BaNiZnF6 (P312)

BaNiZnF6 was built from BaMnZnF6 (P312) by replacing Mn by Ni.

Method
We optimised the atoms and lattice with plane-wave HSE06 in our DFT code, keeping the symmetry. We then ran PBEsol+SOC (VASP) on the result. For comparison we relaxed it with r2SCAN (our DFT code).

Computing times, on virtual CPUs of a shared AMD EPYC server
Method | k-points | One run
HSE06 (our DFT code) | 5×5×5 | 88 s on 4 CPUs
r2SCAN (our DFT code) | 5×5×5 | 75 s on 1 CPU
PBEsol+SOC (VASP) | 5×5×5 | not given
rMS-RPBEl (VASP) | 5×5×5 | not given
TPSS (VASP) | 5×5×5 | not given
M05-2X (VASP) | 3×3×3 | not given
PBEsol+DMFT (w2dynamics) | 8×8×8 | not given
One run is the wall time to compute the 9-atom cell from scratch, at fixed geometry with those k-points, plus any analysis of its bands, orbitals and charges, which differs between methods. DMFT's k-points and times are for primitive cells, which can have fewer atoms, and one run covers its bands and all the iterations of its loop.

Bulk BaNiZnF6 was computed with parallel spins. At its relaxed geometry under PBEsol, the lower of two antiparallel starts ends within 15 meV per magnetic atom, so the true order is left open.

Structure
{"space_group": "P312 (No. 149)", "abc_angstrom": [5.378, 5.378, 5.569], "angles": [90, 90, 120], "sites": [["F", "6l", 0.3774, 0.0038, 0.2984], ["Ni", "1f", 0.6667, 0.3333, 0.5], ["Zn", "1d", 0.3333, 0.6667, 0.5], ["Ba", "1a", 0, 0, 0]]}

Stability
At 0 K, HSE06 finds no imaginary vibration at the zone centre.

Properties
Band gap (eV): HSE06 gives 6.24, r2SCAN gives 3.56, PBEsol+SOC gives 1.60
Formation energy (eV/atom): HSE06 gives −3.022, r2SCAN gives −3.007
Spin moment per atom (μB): HSE06 gives 0.22, r2SCAN gives 0.22, PBEsol+SOC gives 0.22
Volume per atom (Å³): HSE06 gives 15.50, r2SCAN gives 15.29

M05-2X typically makes a semiconductor's gap 2.1 eV too wide. The hybrid M05-2X in the program VASP disagrees on the band gap, giving 10.82 eV. The Bethe-Salpeter method HSE06+BSE in the program VASP has no result, as its attraction between an electron and a hole came out nearly as large as the gap, or larger. Dynamical mean-field theory (PBEsol+DMFT in w2dynamics; U = 8.9 eV and J = 0.93 eV on Ni d; a static U of 12 eV on F p) describes the paramagnet at 600 K. Such results depend on U and J, and a gap is typically 0.6 eV off. The paramagnet is an insulator, whose states are 40% Ni d just below the gap and 84% just above. It has a gap of about 7.4 eV and unscreened d moments of up to 1.9 μB.